Relaxed structures: AlGa3O6

Biaxial strain was applied to AlGa3O6 in the (010) plane. Positive strain is tensile. Indices refer to the conventional cell of the ordered crystal (Cm). The atoms and the rest of the lattice relaxed, so that the only stress is the imposed one.

AlGa3O6 (Cm), +1% biaxial strain in the (010) plane, relaxed in PBEsol (Quantum ESPRESSO):
{"group": "Cm", "cell": {"a": 12.271, "b": 2.991, "c": 5.834, "beta": 103.95}, "sites": [["Al", "2a", 0.1587, 0.5, 0.3165], ["Ga", "2a", 0.0944, 0, 0.7994], ["Ga", "2a", 0.3413, 0, 0.6821], ["Ga", "2a", 0.4106, 0.5, 0.2055], ["O", "2a", 0.0008, 0.5, 0.2588], ["O", "2a", 0.0039, 0.5, 0.7426], ["O", "2a", 0.1624, 0, 0.1183], ["O", "2a", 0.1718, 0, 0.5556], ["O", "2a", 0.3228, 0.5, 0.43], ["O", "2a", 0.3332, 0.5, 0.8911]]}

AlGa3O6 (Cm), +2% biaxial strain in the (010) plane, relaxed in PBEsol (Quantum ESPRESSO):
{"group": "Cm", "cell": {"a": 12.392, "b": 2.976, "c": 5.892, "beta": 103.95}, "sites": [["Al", "2a", 0.1581, 0.5, 0.3171], ["Ga", "2a", 0.0947, 0, 0.7997], ["Ga", "2a", 0.3418, 0, 0.6812], ["Ga", "2a", 0.4102, 0.5, 0.2052], ["O", "2a", 0.0006, 0.5, 0.2599], ["O", "2a", 0.0041, 0.5, 0.7421], ["O", "2a", 0.1612, 0, 0.1183], ["O", "2a", 0.1722, 0, 0.5566], ["O", "2a", 0.3225, 0.5, 0.429], ["O", "2a", 0.3346, 0.5, 0.891]]}

AlGa3O6 (Cm), +2% biaxial strain in the (010) plane, other dimensions held, relaxed in PBEsol (Quantum ESPRESSO):
{"group": "Cm", "cell": {"a": 12.392, "b": 3.007, "c": 5.892, "beta": 103.95}, "sites": [["Al", "2a", 0.1581, 0.5, 0.3167], ["Ga", "2a", 0.0939, 0, 0.7993], ["Ga", "2a", 0.3417, 0, 0.6815], ["Ga", "2a", 0.4109, 0.5, 0.2056], ["O", "2a", 0.0004, 0.5, 0.2601], ["O", "2a", 0.0044, 0.5, 0.7419], ["O", "2a", 0.1602, 0, 0.1185], ["O", "2a", 0.1724, 0, 0.5573], ["O", "2a", 0.3223, 0.5, 0.4285], ["O", "2a", 0.3359, 0.5, 0.8906]]}
